Relaxed structures from a DFT study of interstitial Na in AlSb (F-43m)

They can include metastable forms and reference structures, such as a clean host or a free molecule. Learned potentials proposed many of the starting structures, and made any amorphous part.

A periodic cell (Al27NaSb27, charge +1), relaxed in r2SCAN+rVV10:
55
Lattice="9.2372 0 -9.2372 0 9.2372 -9.2372 9.2372 9.2372 0" pbc="T T T"
Sb 10.761 10.781 -16.927
Sb 13.836 13.867 -16.942
Sb 16.926 16.94 -16.924
Al 9.231 6.173 -15.388
Al 12.291 9.241 -15.389
Sb 10.751 13.872 -13.852
Sb 10.767 7.704 -13.841
Sb 7.678 10.797 -13.848
Sb 13.84 10.771 -13.841
Na 13.84 13.877 -13.844
Sb 16.941 13.865 -13.836
Sb 13.849 16.961 -13.842
Al 9.231 3.074 -12.291
Al 12.306 6.166 -12.304
Al 15.39 9.242 -12.292
Al 9.228 9.258 -12.336
Al 6.25 6.265 -12.209
Al 12.224 12.254 -12.219
Sb 10.768 4.628 -10.769
Sb 13.841 7.705 -10.767
Sb 4.601 10.796 -10.774
Sb 16.928 10.78 -10.76
Sb 7.677 13.873 -10.773
Sb 10.764 16.943 -10.761
Sb 7.75 7.778 -10.695
Sb 10.716 10.751 -10.713
Sb 13.857 13.871 -10.748
Al 9.225 0 -9.224
Al 6.16 3.075 -9.221
Al 12.291 3.075 -9.23
Al 9.226 6.128 -9.22
Al 3.062 6.173 -9.221
Al 15.389 6.176 -9.23
Al 6.104 9.254 -9.219
Al 12.339 9.258 -9.225
Al 9.222 12.368 -9.22
Sb 7.679 4.625 -7.677
Sb 4.602 7.703 -7.676
Sb 10.7 7.777 -7.744
Sb 7.731 10.743 -7.732
Sb 13.851 10.795 -7.674
Sb 10.775 13.871 -7.675
Al 6.16 0.008 -6.155
Al 9.225 3.077 -6.156
Al 12.215 6.267 -6.241
Al 6.225 12.245 -6.226
Al 3.074 3.093 -6.141
Al 6.144 6.166 -6.143
Al 9.219 9.256 -6.103
Sb 4.608 4.634 -4.604
Sb 7.678 7.703 -4.601
Sb 10.778 10.795 -4.6
Al 3.059 0.007 -3.056
Al 6.144 3.093 -3.07
Al 9.223 6.176 -3.06

A periodic cell (Al64NaSb64, charge +1), relaxed in r2SCAN+rVV10:
129
Lattice="-12.3163 0 12.3163 0 12.3163 12.3163 -12.3163 12.3163 0" pbc="T T T"
Al -0.008 0 0.007
Al -6.144 6.148 0.008
Al -9.245 9.249 0.01
Al -3.072 -0.001 3.072
Al -6.148 3.076 3.078
Al -0.004 3.067 3.072
Al -3.076 6.149 3.077
Al -9.23 6.157 3.082
Al -12.313 9.238 3.081
Al -6.155 9.236 3.082
Al -9.241 12.313 3.082
Sb -4.614 4.615 4.618
Sb -7.691 7.696 4.619
Sb -10.775 10.773 4.622
Sb -13.853 13.848 4.617
Al -6.142 0.008 6.144
Al -0.007 6.15 6.143
Al -15.385 9.247 6.15
Al -9.25 15.39 6.149
Al -9.232 3.082 6.158
Al -12.311 6.157 6.159
Al -6.153 6.155 6.154
Al -9.234 9.233 6.157
Al -3.082 9.237 6.154
Al -12.314 12.313 6.156
Al -6.162 12.314 6.161
Al -15.39 15.392 6.152
Sb -7.691 4.619 7.694
Sb -10.772 7.695 7.697
Sb -4.619 7.699 7.691
Sb -13.848 10.773 7.699
Sb -7.699 10.774 7.697
Sb -16.932 13.859 7.696
Sb -10.775 13.851 7.697
Sb -13.858 16.937 7.691
Al -9.247 0.009 9.249
Al -12.315 3.078 9.242
Al -6.155 3.082 9.234
Al -9.234 6.154 9.234
Al -3.082 6.159 9.23
Al -12.311 9.232 9.236
Al -6.159 9.234 9.233
Al -0.008 9.251 9.246
Al -15.37 12.338 9.223
Al -9.237 12.312 9.235
Al -3.083 12.314 9.239
Al -12.334 15.379 9.219
Al -6.15 15.389 9.249
Al -15.387 6.147 9.251
Al -18.378 9.334 9.331
Al -9.329 18.389 9.329
Sb -10.775 4.618 10.774
Sb -13.849 7.694 10.776
Sb -7.699 7.697 10.773
Sb -16.87 10.844 10.841
Sb -10.775 10.774 10.771
Sb -4.623 10.774 10.773
Sb -7.697 13.85 10.774
Sb -20.012 13.863 10.775
Sb -13.853 13.862 10.784
Sb -16.937 16.941 10.771
Sb -10.837 16.877 10.837
Sb -13.862 20.016 10.77
Al -9.243 3.078 12.316
Al -12.316 6.15 12.316
Al -6.161 6.159 12.311
Al -15.372 9.223 12.336
Al -9.24 9.234 12.309
Al -3.083 9.239 12.311
Al -18.488 12.341 12.34
Al -12.31 12.316 12.309
Al -6.157 12.313 12.314
Al -15.401 15.403 12.311
Al -9.219 15.379 12.333
Al -3.073 15.383 12.32
Al -12.335 18.495 12.334
Sb -10.778 7.696 13.849
Sb -7.701 10.773 13.847
Sb -20.019 16.938 13.85
Sb -16.939 20.016 13.85
Sb -13.855 4.61 13.854
Sb -16.931 7.696 13.86
Sb -20.012 10.776 13.862
Sb -13.856 10.792 13.854
Sb -23.09 13.848 13.854
Sb -4.617 13.847 13.854
Sb -16.928 13.865 13.86
Sb -10.784 13.862 13.853
Sb -13.854 16.929 13.852
Sb -7.691 16.934 13.86
Sb -10.77 20.014 13.862
Sb -13.856 23.083 13.855
Al -9.252 6.148 15.386
Al -12.337 9.225 15.372
Al -6.151 9.248 15.385
Al -15.401 12.317 15.401
Al -9.222 12.34 15.371
Al -18.495 15.38 15.379
Al -12.312 15.403 15.399
Al -15.375 18.492 15.373
Sb -13.86 7.697 16.931
Sb -16.939 10.778 16.938
Sb -10.842 10.845 16.87
Sb -20.018 13.852 16.939
Sb -13.86 13.865 16.928
Sb -7.694 13.86 16.934
Sb -23.101 16.927 16.926
Sb -16.875 16.878 16.873
Sb -10.77 16.936 16.937
Sb -20.018 20.016 16.916
Sb -13.85 20.014 16.938
Sb -16.926 23.092 16.926
Al -9.33 9.337 18.379
Al -18.384 18.387 18.384
Al -12.339 12.342 18.489
Al -15.38 15.38 18.494
Sb -13.862 10.776 20.012
Sb -16.94 13.852 20.017
Sb -10.773 13.862 20.014
Sb -20.016 16.921 20.015
Sb -13.85 16.936 20.017
Sb -23.112 20.019 20.01
Na -20.016 20.021 20.014
Sb -16.916 20.015 20.017
Sb -20.011 23.115 20.013
Sb -13.855 13.849 23.089
Sb -16.927 16.925 23.101
Sb -20.009 20.017 23.112
Sb -23.097 23.099 23.101

A periodic cell (Al27NaSb27, charge +1), relaxed in r2SCAN+rVV10:
55
Lattice="9.2372 0 -9.2372 0 9.2372 -9.2372 9.2372 9.2372 0" pbc="T T T"
Al 12.297 12.3 -18.464
Al 18.462 18.463 -18.47
Sb 10.757 10.767 -16.937
Sb 13.839 13.851 -16.946
Sb 16.919 16.923 -16.944
Al 6.188 9.232 -15.392
Al 12.293 9.228 -15.401
Al 9.23 12.301 -15.396
Al 15.359 12.301 -15.404
Al 12.291 15.355 -15.399
Al 18.46 15.395 -15.399
Sb 10.756 7.695 -13.863
Sb 13.828 10.768 -13.867
Sb 16.915 13.841 -13.886
Sb 10.748 13.85 -13.853
Sb 7.685 10.788 -13.846
Sb 13.918 16.855 -13.775
Al 9.162 3.121 -12.267
Al 6.203 6.075 -12.253
Al 12.296 6.164 -12.328
Al 3.068 9.237 -12.27
Al 9.223 9.231 -12.33
Al 15.364 9.23 -12.336
Al 12.291 12.299 -12.336
Sb 10.783 4.606 -10.785
Sb 7.674 7.718 -10.781
Sb 13.84 7.692 -10.789
Sb 16.914 10.744 -10.784
Sb 4.612 10.788 -10.769
Sb 10.74 10.788 -10.793
Sb 13.807 13.842 -10.78
Sb 7.673 13.867 -10.782
Sb 10.749 16.928 -10.778
Al 6.196 3.123 -9.3
Al 9.147 6.075 -9.312
Al 12.288 9.239 -9.293
Al 9.21 12.325 -9.251
Al 15.371 6.157 -9.242
Al 6.13 9.234 -9.23
Al 12.295 15.402 -9.236
Sb 10.67 7.618 -7.791
Sb 13.899 10.838 -7.764
Sb 7.675 4.607 -7.676
Sb 4.594 7.697 -7.702
Sb 7.669 10.792 -7.716
Sb 10.747 13.864 -7.715
Al 3.061 3.134 -6.162
Al 6.132 6.166 -6.163
Al 9.169 9.236 -6.176
Na 12.301 9.205 -6.163
Sb 4.612 4.63 -4.612
Sb 7.674 7.692 -4.621
Sb 10.699 10.84 -4.564
Al 6.143 3.083 -3.077
Al 9.214 6.157 -3.084

A periodic cell (Al27NaSb27, charge +1), relaxed in HSE06:
55
Lattice="9.2372 0 -9.2372 0 9.2372 -9.2372 9.2372 9.2372 0" pbc="T T T"
Sb 10.761 10.781 -16.927
Sb 13.836 13.867 -16.942
Sb 16.926 16.94 -16.924
Al 9.231 6.173 -15.388
Al 12.291 9.241 -15.389
Sb 10.751 13.872 -13.852
Sb 10.767 7.704 -13.841
Sb 7.678 10.797 -13.848
Sb 13.84 10.771 -13.841
Na 13.84 13.877 -13.844
Sb 16.941 13.865 -13.836
Sb 13.849 16.961 -13.842
Al 9.231 3.074 -12.291
Al 12.306 6.166 -12.304
Al 15.39 9.242 -12.292
Al 9.228 9.258 -12.336
Al 6.25 6.265 -12.209
Al 12.224 12.254 -12.219
Sb 10.768 4.628 -10.769
Sb 13.841 7.705 -10.767
Sb 4.601 10.796 -10.774
Sb 16.928 10.78 -10.76
Sb 7.677 13.873 -10.773
Sb 10.764 16.943 -10.761
Sb 7.75 7.778 -10.695
Sb 10.716 10.751 -10.713
Sb 13.857 13.871 -10.748
Al 9.225 0 -9.224
Al 6.16 3.075 -9.221
Al 12.291 3.075 -9.23
Al 9.226 6.128 -9.22
Al 3.062 6.173 -9.221
Al 15.389 6.176 -9.23
Al 6.104 9.254 -9.219
Al 12.339 9.258 -9.225
Al 9.222 12.368 -9.22
Sb 7.679 4.625 -7.677
Sb 4.602 7.703 -7.676
Sb 10.7 7.777 -7.744
Sb 7.731 10.743 -7.732
Sb 13.851 10.795 -7.674
Sb 10.775 13.871 -7.675
Al 6.16 0.008 -6.155
Al 9.225 3.077 -6.156
Al 12.215 6.267 -6.241
Al 6.225 12.245 -6.226
Al 3.074 3.093 -6.141
Al 6.144 6.166 -6.143
Al 9.219 9.256 -6.103
Sb 4.608 4.634 -4.604
Sb 7.678 7.703 -4.601
Sb 10.778 10.795 -4.6
Al 3.059 0.007 -3.056
Al 6.144 3.093 -3.07
Al 9.223 6.176 -3.06

A periodic cell (Al27NaSb27, net moment 1 μB), relaxed in HSE06:
55
Lattice="9.2372 0 -9.2372 0 9.2372 -9.2372 9.2372 9.2372 0" pbc="T T T"
Sb 10.763 10.786 -16.924
Sb 13.84 13.873 -16.94
Sb 16.926 16.946 -16.924
Al 9.23 6.169 -15.387
Al 12.297 9.24 -15.386
Sb 10.769 7.71 -13.844
Sb 7.68 10.799 -13.847
Sb 13.843 10.785 -13.843
Sb 10.751 13.876 -13.846
Na 13.843 13.874 -13.843
Sb 16.94 13.872 -13.84
Sb 13.847 16.966 -13.843
Al 9.228 3.075 -12.295
Al 12.306 6.164 -12.305
Al 9.231 9.249 -12.336
Al 15.387 9.241 -12.297
Al 6.246 6.258 -12.207
Al 12.221 12.235 -12.216
Sb 10.769 4.63 -10.768
Sb 13.845 7.71 -10.769
Sb 4.603 10.799 -10.771
Sb 16.925 10.786 -10.763
Sb 7.68 13.878 -10.771
Sb 10.763 16.95 -10.76
Sb 7.748 7.779 -10.697
Sb 10.71 10.75 -10.707
Sb 13.85 13.877 -10.748
Al 9.225 0.002 -9.223
Al 6.155 3.076 -9.224
Al 12.295 3.075 -9.226
Al 9.225 6.125 -9.22
Al 3.061 6.17 -9.221
Al 15.389 6.17 -9.229
Al 6.105 9.247 -9.215
Al 12.339 9.25 -9.227
Al 9.224 12.361 -9.22
Sb 7.679 4.627 -7.677
Sb 4.6 7.707 -7.675
Sb 10.702 7.777 -7.744
Sb 7.738 10.746 -7.738
Sb 13.849 10.799 -7.677
Sb 10.773 13.878 -7.676
Al 6.158 0.006 -6.155
Al 9.227 3.076 -6.152
Al 12.213 6.258 -6.241
Al 6.23 12.233 -6.23
Al 3.072 3.09 -6.143
Al 6.144 6.164 -6.142
Al 9.219 9.25 -6.105
Sb 4.608 4.636 -4.605
Sb 7.678 7.708 -4.6
Sb 10.774 10.799 -4.601
Al 3.059 0.005 -3.056
Al 6.146 3.09 -3.068
Al 9.224 6.171 -3.059

A periodic cell (Al27NaSb27, charge +1), relaxed in DD-RSH-CAM:
55
Lattice="9.2372 0 -9.2372 0 9.2372 -9.2372 9.2372 9.2372 0" pbc="T T T"
Sb 10.761 10.781 -16.927
Sb 13.836 13.867 -16.942
Sb 16.926 16.94 -16.924
Al 9.231 6.173 -15.388
Al 12.291 9.241 -15.389
Sb 10.751 13.872 -13.852
Sb 10.767 7.704 -13.841
Sb 7.678 10.797 -13.848
Sb 13.84 10.771 -13.841
Na 13.84 13.877 -13.844
Sb 16.941 13.865 -13.836
Sb 13.849 16.961 -13.842
Al 9.231 3.074 -12.291
Al 12.306 6.166 -12.304
Al 15.39 9.242 -12.292
Al 9.228 9.258 -12.336
Al 6.25 6.265 -12.209
Al 12.224 12.254 -12.219
Sb 10.768 4.628 -10.769
Sb 13.841 7.705 -10.767
Sb 4.601 10.796 -10.774
Sb 16.928 10.78 -10.76
Sb 7.677 13.873 -10.773
Sb 10.764 16.943 -10.761
Sb 7.75 7.778 -10.695
Sb 10.716 10.751 -10.713
Sb 13.857 13.871 -10.748
Al 9.225 0 -9.224
Al 6.16 3.075 -9.221
Al 12.291 3.075 -9.23
Al 9.226 6.128 -9.22
Al 3.062 6.173 -9.221
Al 15.389 6.176 -9.23
Al 6.104 9.254 -9.219
Al 12.339 9.258 -9.225
Al 9.222 12.368 -9.22
Sb 7.679 4.625 -7.677
Sb 4.602 7.703 -7.676
Sb 10.7 7.777 -7.744
Sb 7.731 10.743 -7.732
Sb 13.851 10.795 -7.674
Sb 10.775 13.871 -7.675
Al 6.16 0.008 -6.155
Al 9.225 3.077 -6.156
Al 12.215 6.267 -6.241
Al 6.225 12.245 -6.226
Al 3.074 3.093 -6.141
Al 6.144 6.166 -6.143
Al 9.219 9.256 -6.103
Sb 4.608 4.634 -4.604
Sb 7.678 7.703 -4.601
Sb 10.778 10.795 -4.6
Al 3.059 0.007 -3.056
Al 6.144 3.093 -3.07
Al 9.223 6.176 -3.06

A periodic cell (Al27NaSb27, net moment 1 μB), relaxed in DD-RSH-CAM:
55
Lattice="9.2372 0 -9.2372 0 9.2372 -9.2372 9.2372 9.2372 0" pbc="T T T"
Sb 10.763 10.786 -16.924
Sb 13.84 13.873 -16.94
Sb 16.926 16.946 -16.924
Al 9.23 6.169 -15.387
Al 12.297 9.24 -15.386
Sb 10.769 7.71 -13.844
Sb 7.68 10.799 -13.847
Sb 13.843 10.785 -13.843
Sb 10.751 13.876 -13.846
Na 13.843 13.874 -13.843
Sb 16.94 13.872 -13.84
Sb 13.847 16.966 -13.843
Al 9.228 3.075 -12.295
Al 12.306 6.164 -12.305
Al 9.231 9.249 -12.336
Al 15.387 9.241 -12.297
Al 6.246 6.258 -12.207
Al 12.221 12.235 -12.216
Sb 10.769 4.63 -10.768
Sb 13.845 7.71 -10.769
Sb 4.603 10.799 -10.771
Sb 16.925 10.786 -10.763
Sb 7.68 13.878 -10.771
Sb 10.763 16.95 -10.76
Sb 7.748 7.779 -10.697
Sb 10.71 10.75 -10.707
Sb 13.85 13.877 -10.748
Al 9.225 0.002 -9.223
Al 6.155 3.076 -9.224
Al 12.295 3.075 -9.226
Al 9.225 6.125 -9.22
Al 3.061 6.17 -9.221
Al 15.389 6.17 -9.229
Al 6.105 9.247 -9.215
Al 12.339 9.25 -9.227
Al 9.224 12.361 -9.22
Sb 7.679 4.627 -7.677
Sb 4.6 7.707 -7.675
Sb 10.702 7.777 -7.744
Sb 7.738 10.746 -7.738
Sb 13.849 10.799 -7.677
Sb 10.773 13.878 -7.676
Al 6.158 0.006 -6.155
Al 9.227 3.076 -6.152
Al 12.213 6.258 -6.241
Al 6.23 12.233 -6.23
Al 3.072 3.09 -6.143
Al 6.144 6.164 -6.142
Al 9.219 9.25 -6.105
Sb 4.608 4.636 -4.605
Sb 7.678 7.708 -4.6
Sb 10.774 10.799 -4.601
Al 3.059 0.005 -3.056
Al 6.146 3.09 -3.068
Al 9.224 6.171 -3.059
